Relaxed structures: HgZnSeTe

In HgZnSeTe, every Zn atom was replaced by Mg or Cd. Each began in the structure of HgZnSeTe, and the atoms and the lattice relaxed within its symmetry.

HgMgSeTe (R3m), relaxed in PBE (VASP):
{"group": "R3m", "cell": {"a": 4.528, "c": 21.864}, "sites": [["Hg", "3a", 0, 0, 0.004], ["Mg", "3a", 0, 0, 0.4955], ["Se", "3a", 0, 0, 0.3772], ["Te", "3a", 0, 0, 0.8733]]}

HgCdSeTe (R3m), relaxed in PBE (VASP):
{"group": "R3m", "cell": {"a": 4.565, "c": 22.261}, "sites": [["Cd", "3a", 0, 0, 0.5045], ["Hg", "3a", 0, 0, 0.9959], ["Se", "3a", 0, 0, 0.6249], ["Te", "3a", 0, 0, 0.1247]]}

HgCdSeTe (R3m), held on the lattice of HgZnSeTe, relaxed in PBE (VASP):
{"group": "R3m", "cell": {"a": 4.405, "c": 21.459}, "sites": [["Cd", "3a", 0, 0, 0.4951], ["Hg", "3a", 0, 0, 0.0049], ["Se", "3a", 0, 0, 0.3743], ["Te", "3a", 0, 0, 0.8757]]}
